Relaxed structures: In6P3SbAs2

In In6P3SbAs2, one P atom in 9 was replaced by C, O or S. All runs used one cell of 36 atoms, in which the atoms and the lattice relaxed.

C substituting for P in In6P3SbAs2 (P31m), 1 in 9, relaxed in PBEsol:
36
Lattice="-6.318 -3.6477 7.0183 -6.3149 3.6483 -7.0153 0.002 -7.293 -7.0153" pbc="T T T"
In -6.325 -3.652 -10.741
Sb -6.313 -3.645 -7.945
In -6.338 -6.206 -6.914
In -10.43 -6.022 -6.876
In -2.206 -6.03 -6.903
In -8.543 -2.386 -6.914
In -4.101 -2.368 -6.908
In -6.325 1.104 -6.903
P -10.493 -6.058 -4.35
P -6.271 -6.146 -4.37
P -2.174 -6.091 -4.361
P -8.458 -2.357 -4.37
P -4.179 -2.413 -4.378
P -6.362 1.163 -4.361
In -4.203 -7.598 -3.652
In -6.319 -3.648 -3.675
In -8.681 0.159 -3.652
In -8.401 -7.305 -3.559
In -10.527 -3.623 -3.559
In -2.099 -3.641 -3.512
In -4.202 0.002 -3.512
As -4.214 -7.327 -0.974
As -8.453 0.014 -0.974
As -8.416 -7.297 -0.913
As -10.528 -3.64 -0.913
Sb -6.264 -3.617 -0.872
As -2.172 -3.616 -0.857
As -4.217 -0.072 -0.857
In -6.297 -6.206 0.113
In -8.523 -2.35 0.113
In -4.113 -2.375 0.432
C -4.175 -2.41 2.633
P -6.307 -6.045 2.653
P -8.388 -2.44 2.653
In -6.037 -3.486 3.227
Sb -6.309 -3.643 6.041

O substituting for P in In6P3SbAs2 (P31m), 1 in 9, spin-polarized, relaxed in PBEsol:
36
Lattice="-6.3758 -3.6811 6.9524 -6.3759 3.6771 -6.9546 -0.0035 -7.3603 -6.9546" pbc="T T T"
In -6.372 -3.679 -10.625
Sb -6.361 -3.672 -7.844
In -6.416 -6.248 -6.887
In -10.535 -6.082 -6.851
In -2.21 -6.078 -6.882
In -8.619 -2.432 -6.887
In -6.368 1.125 -6.882
In -4.141 -2.391 -6.839
P -6.359 -6.205 -4.336
P -10.594 -6.116 -4.324
P -2.164 -6.145 -4.332
P -8.553 -2.404 -4.336
P -4.223 -2.438 -4.305
P -6.403 1.198 -4.332
In -4.241 -7.568 -3.629
In -6.372 -3.679 -3.615
In -8.675 0.112 -3.629
In -8.498 -7.37 -3.52
In -10.632 -3.675 -3.52
In -2.132 -3.672 -3.458
In -4.246 -0.01 -3.458
As -4.25 -7.404 -0.97
As -8.537 0.021 -0.97
As -8.514 -7.362 -0.89
As -10.633 -3.692 -0.89
Sb -6.365 -3.675 -0.798
As -2.172 -3.662 -0.795
As -4.258 -0.05 -0.795
In -6.365 -6.3 0.07
In -8.638 -2.362 0.07
In -4.168 -2.406 0.342
P -6.361 -6.135 2.617
P -8.493 -2.442 2.617
O -4.194 -2.421 2.599
In -6.177 -3.566 3.164
Sb -6.351 -3.667 5.974

S substituting for P in In6P3SbAs2 (P31m), 1 in 9, relaxed in PBEsol:
36
Lattice="-6.4514 -3.7247 6.9868 -6.4492 3.7187 -6.9879 -0.0041 -7.4445 -6.9879" pbc="T T T"
In -6.44 -3.718 -10.666
Sb -6.439 -3.718 -7.866
In -6.462 -6.314 -6.909
In -10.65 -6.149 -6.917
In -2.252 -6.135 -6.912
In -8.699 -2.439 -6.909
In -4.194 -2.422 -6.881
In -6.439 1.117 -6.912
P -10.723 -6.191 -4.361
P -6.466 -6.238 -4.352
P -2.166 -6.185 -4.357
P -8.635 -2.481 -4.352
P -6.439 1.217 -4.357
P -4.272 -2.467 -4.326
In -6.448 -3.723 -3.679
In -8.613 -7.443 -3.528
In -4.299 -7.353 -3.527
In -10.752 -3.737 -3.528
In -2.155 -3.724 -3.525
In -8.517 -0.047 -3.527
In -4.302 -0.004 -3.525
As -8.615 -7.444 -0.88
As -4.302 -7.449 -0.89
As -10.754 -3.739 -0.88
Sb -6.472 -3.737 -0.863
As -2.139 -3.733 -0.864
As -8.602 -0.001 -0.89
As -4.302 0.015 -0.864
In -4.202 -2.426 0.012
In -6.461 -6.346 0.074
In -8.726 -2.423 0.074
P -6.451 -6.259 2.631
P -8.646 -2.457 2.631
S -4.265 -2.462 2.641
In -6.531 -3.771 3.296
Sb -6.448 -3.723 6.091
